Relaxed structures: CuSnS3

A uniaxial stress strained CuSnS3 along [0001]. Positive strain is tensile. The atoms and the rest of the lattice relaxed, so that the only stress is the imposed one.

CuSnS3 (R-3), relaxed in LDA (SIESTA) (doubtful: it relaxed to a cell whose proportions differ from the given one's by over 8%):
{"group": "R-3", "cell": {"a": 6.287, "c": 16.767}, "sites": [["Cu", "6c", 0, 0, 0.0764], ["S", "18f", 0.0044, 0.6559, 0.9078], ["Sn", "6c", 0, 0, 0.3355]]}

CuSnS3 (R-3), -0.75% uniaxial strain along [0001], relaxed in r2SCAN+D3(BJ) (our DFT code):
{"group": "R-3", "cell": {"a": 6.228, "c": 18.407}, "sites": [["Cu", "6c", 0, 0, 0.0766], ["S", "18f", 0.0044, 0.6529, 0.9152], ["Sn", "6c", 0, 0, 0.3351]]}

CuSnS3 (R-3), -0.75% uniaxial strain along [0001], relaxed in rVV10 (our DFT code):
{"group": "R-3", "cell": {"a": 6.353, "c": 18.493}, "sites": [["Cu", "6c", 0, 0, 0.0787], ["S", "18f", 0.0045, 0.6543, 0.9135], ["Sn", "6c", 0, 0, 0.3351]]}

CuSnS3 (R-3), -0.75% uniaxial strain along [0001], relaxed in HSE06+D3(BJ) (our DFT code):
{"group": "R-3", "cell": {"a": 6.167, "c": 17.905}, "sites": [["Cu", "6c", 0, 0, 0.0811], ["S", "18f", 0.0068, 0.3573, 0.9132], ["Sn", "6c", 0, 0, 0.3362]]}

CuSnS3 (R-3), -1.5% uniaxial strain along [0001], relaxed in r2SCAN+D3(BJ) (our DFT code):
{"group": "R-3", "cell": {"a": 6.233, "c": 18.267}, "sites": [["Cu", "6c", 0, 0, 0.077], ["S", "18f", 0.0046, 0.3514, 0.9147], ["Sn", "6c", 0, 0, 0.3351]]}

CuSnS3 (R-3), -1.5% uniaxial strain along [0001], relaxed in rVV10 (our DFT code):
{"group": "R-3", "cell": {"a": 6.361, "c": 18.353}, "sites": [["Cu", "6c", 0, 0, 0.0789], ["S", "18f", 0.0045, 0.3499, 0.9131], ["Sn", "6c", 0, 0, 0.3351]]}

CuSnS3 (R-3), -1.5% uniaxial strain along [0001], relaxed in HSE06+D3(BJ) (our DFT code):
{"group": "R-3", "cell": {"a": 6.174, "c": 17.77}, "sites": [["Cu", "6c", 0, 0, 0.0814], ["S", "18f", 0.0072, 0.3572, 0.9128], ["Sn", "6c", 0, 0, 0.3363]]}

CuSnS3 (R-3), -2.25% uniaxial strain along [0001], relaxed in r2SCAN+D3(BJ) (our DFT code):
{"group": "R-3", "cell": {"a": 6.239, "c": 18.128}, "sites": [["Cu", "6c", 0, 0, 0.0774], ["S", "18f", 0.0048, 0.6535, 0.9143], ["Sn", "6c", 0, 0, 0.3353]]}

CuSnS3 (R-3), -2.25% uniaxial strain along [0001], relaxed in rVV10 (our DFT code):
{"group": "R-3", "cell": {"a": 6.37, "c": 18.213}, "sites": [["Cu", "6c", 0, 0, 0.0792], ["S", "18f", 0.0046, 0.3496, 0.9127], ["Sn", "6c", 0, 0, 0.3352]]}

CuSnS3 (R-3), -2.25% uniaxial strain along [0001], relaxed in HSE06+D3(BJ) (our DFT code):
{"group": "R-3", "cell": {"a": 6.181, "c": 17.634}, "sites": [["Cu", "6c", 0, 0, 0.0818], ["S", "18f", 0.0076, 0.6504, 0.9124], ["Sn", "6c", 0, 0, 0.3366]]}

CuSnS3 (R-3), -2.25% uniaxial strain along [0001], relaxed in LDA (SIESTA) (doubtful: it relaxed to a cell whose proportions differ from the given one's by over 8%):
{"group": "R-3", "cell": {"a": 6.324, "c": 16.393}, "sites": [["Cu", "6c", 0, 0, 0.0772], ["S", "18f", 0.0028, 0.6561, 0.9068], ["Sn", "6c", 0, 0, 0.3349]]}

CuSnS3 (R-3), -2.25% uniaxial strain along [0001], other dimensions held, relaxed in r2SCAN+D3(BJ) (our DFT code):
{"group": "R-3", "cell": {"a": 6.224, "c": 18.128}, "sites": [["Cu", "6c", 0, 0, 0.0775], ["S", "18f", 0.0049, 0.6532, 0.9141], ["Sn", "6c", 0, 0, 0.3353]]}

CuSnS3 (R-3), -2.25% uniaxial strain along [0001], other dimensions held, relaxed in rVV10 (our DFT code):
{"group": "R-3", "cell": {"a": 6.347, "c": 18.213}, "sites": [["Cu", "6c", 0, 0, 0.0794], ["S", "18f", 0.0047, 0.6544, 0.9125], ["Sn", "6c", 0, 0, 0.3352]]}

CuSnS3 (R-3), -2.25% uniaxial strain along [0001], other dimensions held, relaxed in HSE06+D3(BJ) (our DFT code):
{"group": "R-3", "cell": {"a": 6.161, "c": 17.634}, "sites": [["Cu", "6c", 0, 0, 0.0819], ["S", "18f", 0.0078, 0.65, 0.9122], ["Sn", "6c", 0, 0, 0.3366]]}
